Relaxed structures: Pt2SSe2Te

Sheets with different numbers of (0001) layers were taken from layered Pt2SSe2Te, stacked as in the bulk. Each sheet stands free in vacuum, and its atoms and in-plane lattice relaxed.

Pt2SSe2Te (P3m1), relaxed in PBE+D3(BJ) (VASP):
{"group": "P3m1", "cell": {"a": 3.801, "c": 9.619}, "sites": [["Pt", "1b", "1/3", "2/3", 0.5144], ["Pt", "1b", "1/3", "2/3", 0.9865], ["S", "1a", 0, 0, 0.8688], ["Se", "1c", "2/3", "1/3", 0.1153], ["Se", "1c", "2/3", "1/3", 0.6506], ["Te", "1a", 0, 0, 0.3644]]}

A sheet of Pt2SSe2Te (P3m1), 1 layer, relaxed in PBE+D3(BJ) (VASP):
6
Lattice="3.7699 0 0 -1.8849 3.2648 0 0 0 20.5207" pbc="T T F"
S 0 0 6.398
Pt 1.885 1.088 7.557
Se 0 2.177 8.802
Te 0 0 11.331
Pt 1.885 1.088 12.78
Se 0 2.177 14.134

A sheet of Pt2SSe2Te (P3m1), 2 layers, relaxed in PBE+D3(BJ) (VASP):
12
Lattice="3.787 0 0 -1.8935 3.2796 0 0 0 30.1404" pbc="T T F"
S 0 0 6.405
Pt 1.893 1.093 7.555
Se 0 2.186 8.792
Te 0 0 11.256
Pt 1.893 1.093 12.708
Se 0 2.186 14.026
S 0 0 16.131
Pt 1.893 1.093 17.272
Se 0 2.186 18.517
Te 0 0 20.948
Pt 1.893 1.093 22.383
Se 0 2.186 23.729
